Triclinic HfTiMo2O10 from first principles

This crystal was built from ZrMoO5 (C2/c) by replacing 50% of the Zr by Hf in an ordered pattern, then replacing Zr by Ti.

r2SCAN: meta-GGA DFT (our DFT code), gave the structure
HSE06: hybrid DFT (our DFT code), relaxed for itself
PBEsol: plane-wave DFT (our DFT code), relaxed for itself

Computing times, on virtual CPUs of a shared AMD EPYC server
Method | k-points | One run
r2SCAN (our DFT code) | 5×5×4 | 82 s on 1 CPU
r2SCAN (VASP) | 5×5×4 | not given
PBEsol (our DFT code) | 5×5×4 | 69 s on 1 CPU
r2SCAN+D3(BJ) (our DFT code) | 5×5×4 | 53 s on 1 CPU
HSE06 (our DFT code) | 5×5×4 | 62 s on 4 CPUs
One run is the wall time to compute the 14-atom cell from scratch, at fixed geometry with those k-points, plus any analysis of its bands, orbitals and charges, which differs between methods.

A static permittivity above about 25 can be sensitive to the pseudopotentials for Hf and Ti. Programs then differ by 10 to 40%, and two that agree can share an error.

The crystal is triclinic (P-1). Its primitive cell in extended XYZ format, in Å:
14
Lattice="4.0745 -4.0835 -0.0459 3.9488 3.9757 -0.0206 -3.5519 0.0651 6.641" pbc="T T T"
O 1.195 3.673 5.014
O 3.277 -3.716 1.561
O 2.101 -1.977 3.716
O 2.371 1.935 2.858
O 0.907 -2.034 6.283
O 3.564 1.991 0.292
O 2.675 0.123 5.629
O 1.796 -0.165 0.946
O 0.058 -0.045 4.367
O 4.414 0.003 2.208
Hf -1.776 0.033 3.321
Ti 0 0 0
Mo 1.437 -0.953 5.001
Mo 3.034 0.91 1.573

Property | Method and value
Band gap (eV) | r2SCAN gives 2.61, HSE06 gives 3.81, PBEsol gives 2.17
Formation energy (eV/atom) | r2SCAN gives −2.640, HSE06 gives −2.497, PBEsol gives −2.485
Volume per atom (Å³) | r2SCAN gives 15.27, HSE06 gives 16.14, PBEsol gives 15.83
Mean static permittivity | PBEsol gives 32.4
Bulk modulus (GPa) | PBEsol gives 36

In r2SCAN the gap is indirect; the valence edge is mainly O p; the conduction edge is mainly Ti d and Mo d.

At 0 K, PBEsol finds no imaginary vibration at the zone centre.